Relaxed structures: CO2

Hydrostatic pressure was applied to CO2. The atoms and the lattice relaxed at each pressure.

CO2 (Pnma), relaxed in r2SCAN+D3(BJ)-ATM (our DFT code):
{"group": "Pnma", "cell": {"a": 9.062, "b": 5.104, "c": 3.663}, "sites": [["C", "4c", 0.1319, 0.25, 0.9689], ["O", "4c", 0.0259, 0.25, 0.7908], ["O", "4c", 0.2378, 0.25, 0.1467]]}

CO2 (Pnma), relaxed in HSE06+D3 (VASP):
{"group": "Pnma", "cell": {"a": 9.184, "b": 5.309, "c": 3.797}, "sites": [["C", "4c", 0.1328, 0.25, 0.9703], ["O", "4c", 0.0284, 0.25, 0.7972], ["O", "4c", 0.2372, 0.25, 0.1432]]}

CO2 (Pnma), at 1 GPa, relaxed in r2SCAN+D3(BJ) (our DFT code):
{"group": "Pnma", "cell": {"a": 8.816, "b": 4.958, "c": 3.542}, "sites": [["C", "4c", 0.1313, 0.25, 0.9672], ["O", "4c", 0.0223, 0.25, 0.7836], ["O", "4c", 0.2403, 0.25, 0.1505]]}

CO2 (Pnma), at 1 GPa, relaxed in r2SCAN+D3(BJ)-ATM (our DFT code):
{"group": "Pnma", "cell": {"a": 8.826, "b": 4.967, "c": 3.549}, "sites": [["C", "4c", 0.1314, 0.25, 0.9674], ["O", "4c", 0.0225, 0.25, 0.7841], ["O", "4c", 0.2402, 0.25, 0.1503]]}

CO2 (Pnma), at 2 GPa, relaxed in r2SCAN+D3(BJ) (our DFT code):
{"group": "Pnma", "cell": {"a": 8.668, "b": 4.87, "c": 3.474}, "sites": [["C", "4c", 0.131, 0.25, 0.9675], ["O", "4c", 0.0202, 0.25, 0.7803], ["O", "4c", 0.2418, 0.25, 0.1543]]}

CO2 (Pnma), at 2 GPa, relaxed in r2SCAN+D3(BJ)-ATM (our DFT code):
{"group": "Pnma", "cell": {"a": 8.678, "b": 4.877, "c": 3.481}, "sites": [["C", "4c", 0.131, 0.25, 0.9675], ["O", "4c", 0.0204, 0.25, 0.7806], ["O", "4c", 0.2417, 0.25, 0.154]]}

CO2 (Pnma), at 3 GPa, relaxed in r2SCAN+D3(BJ)-ATM (our DFT code):
{"group": "Pnma", "cell": {"a": 8.571, "b": 4.808, "c": 3.43}, "sites": [["C", "4c", 0.1308, 0.25, 0.9677], ["O", "4c", 0.0189, 0.25, 0.778], ["O", "4c", 0.2427, 0.25, 0.157]]}
